Relaxed structures: In2GaP3

In In2GaP3, one In atom in 8 (site 2 of 2) was replaced by Ge or Cd. All runs used one cell of 24 atoms, in which the atoms and the lattice relaxed.

Ge substituting for In (site 2 of 2) in In2GaP3 (P3m1), 1 in 8, relaxed in r2SCAN (VASP):
{"group": "P3m1", "cell": {"a": 8.127, "c": 9.923}, "sites": [["Ga", "1c", "2/3", "1/3", 0.6707], ["Ga", "3d", 0.1649, 0.3299, 0.6651], ["Ge", "1a", 0, 0, 0.3436], ["In", "1b", "1/3", "2/3", 0.9864], ["In", "3d", 0.3307, 0.1654, 0.9959], ["In", "3d", 0.5007, 0.0015, 0.3382], ["P", "1a", 0, 0, 0.1004], ["P", "1b", "1/3", "2/3", 0.7281], ["P", "1c", "2/3", "1/3", 0.4327], ["P", "3d", 0.0019, 0.5009, 0.0831], ["P", "3d", 0.1607, 0.3214, 0.4255], ["P", "3d", 0.3312, 0.1656, 0.7382]]}

Ge substituting for In (site 2 of 2) in In2GaP3 (P3m1), 1 in 8, relaxed in PBEsol (VASP):
{"group": "P3m1", "cell": {"a": 8.098, "c": 9.879}, "sites": [["Ga", "1c", "2/3", "1/3", 0.6721], ["Ga", "3d", 0.1645, 0.3291, 0.6656], ["Ge", "1a", 0, 0, 0.3441], ["In", "1b", "1/3", "2/3", 0.985], ["In", "3d", 0.3305, 0.1653, 0.996], ["In", "3d", 0.5009, 0.0018, 0.3379], ["P", "1a", 0, 0, 0.1011], ["P", "1b", "1/3", "2/3", 0.7265], ["P", "1c", "2/3", "1/3", 0.4333], ["P", "3d", 0.0023, 0.5011, 0.0827], ["P", "3d", 0.1606, 0.3212, 0.4254], ["P", "3d", 0.3309, 0.1655, 0.7383]]}

Ge substituting for In (site 2 of 2) in In2GaP3 (P3m1), 1 in 8, relaxed in LDA (CP2K):
{"group": "P3m1", "cell": {"a": 8.043, "c": 9.809}, "sites": [["Ga", "1c", "2/3", "1/3", 0.6731], ["Ga", "3d", 0.1642, 0.3284, 0.6655], ["Ge", "1a", 0, 0, 0.3446], ["In", "1b", "1/3", "2/3", 0.9842], ["In", "3d", 0.3301, 0.1651, 0.9964], ["In", "3d", 0.501, 0.0019, 0.3376], ["P", "1a", 0, 0, 0.1026], ["P", "1b", "1/3", "2/3", 0.7254], ["P", "1c", "2/3", "1/3", 0.4337], ["P", "3d", 0.0025, 0.5012, 0.0824], ["P", "3d", 0.16, 0.32, 0.425], ["P", "3d", 0.3305, 0.1653, 0.7386]]}

Cd substituting for In (site 2 of 2) in In2GaP3 (P3m1), 1 in 8, relaxed in r2SCAN (VASP):
{"group": "P3m1", "cell": {"a": 8.106, "c": 10.043}, "sites": [["Cd", "1a", 0, 0, 0.3338], ["Ga", "1c", "2/3", "1/3", 0.6643], ["Ga", "3d", 0.1674, 0.3347, 0.665], ["In", "1b", "1/3", "2/3", 0.9947], ["In", "3d", 0.0026, 0.5013, 0.3401], ["In", "3d", 0.3318, 0.1659, 0.9913], ["P", "1a", 0, 0, 0.0831], ["P", "1b", "1/3", "2/3", 0.7405], ["P", "1c", "2/3", "1/3", 0.4295], ["P", "3d", 0.1657, 0.3314, 0.4319], ["P", "3d", 0.3343, 0.1671, 0.7366], ["P", "3d", 0.5006, 0.0011, 0.0864]]}

Cd substituting for In (site 2 of 2) in In2GaP3 (P3m1), 1 in 8, relaxed in PBEsol (VASP):
{"group": "P3m1", "cell": {"a": 8.07, "c": 9.999}, "sites": [["Cd", "1a", 0, 0, 0.334], ["Ga", "1c", "2/3", "1/3", 0.6646], ["Ga", "3d", 0.1674, 0.3348, 0.6653], ["In", "1b", "1/3", "2/3", 0.9944], ["In", "3d", 0.0031, 0.5015, 0.34], ["In", "3d", 0.3315, 0.1658, 0.991], ["P", "1a", 0, 0, 0.0845], ["P", "1b", "1/3", "2/3", 0.7403], ["P", "1c", "2/3", "1/3", 0.4294], ["P", "3d", 0.165, 0.33, 0.4316], ["P", "3d", 0.3342, 0.1671, 0.7365], ["P", "3d", 0.5006, 0.0012, 0.0865]]}

Cd substituting for In (site 2 of 2) in In2GaP3 (P3m1), 1 in 8, relaxed in LDA (CP2K):
{"group": "P3m1", "cell": {"a": 8.018, "c": 9.935}, "sites": [["Cd", "1a", 0, 0, 0.3343], ["Ga", "1c", "2/3", "1/3", 0.6648], ["Ga", "3d", 0.1674, 0.3348, 0.6654], ["In", "1b", "1/3", "2/3", 0.9943], ["In", "3d", 0.003, 0.5015, 0.3399], ["In", "3d", 0.3315, 0.1657, 0.991], ["P", "1a", 0, 0, 0.0849], ["P", "1b", "1/3", "2/3", 0.7401], ["P", "1c", "2/3", "1/3", 0.4295], ["P", "3d", 0.1649, 0.3298, 0.4315], ["P", "3d", 0.3341, 0.167, 0.7365], ["P", "3d", 0.5006, 0.0012, 0.0864]]}
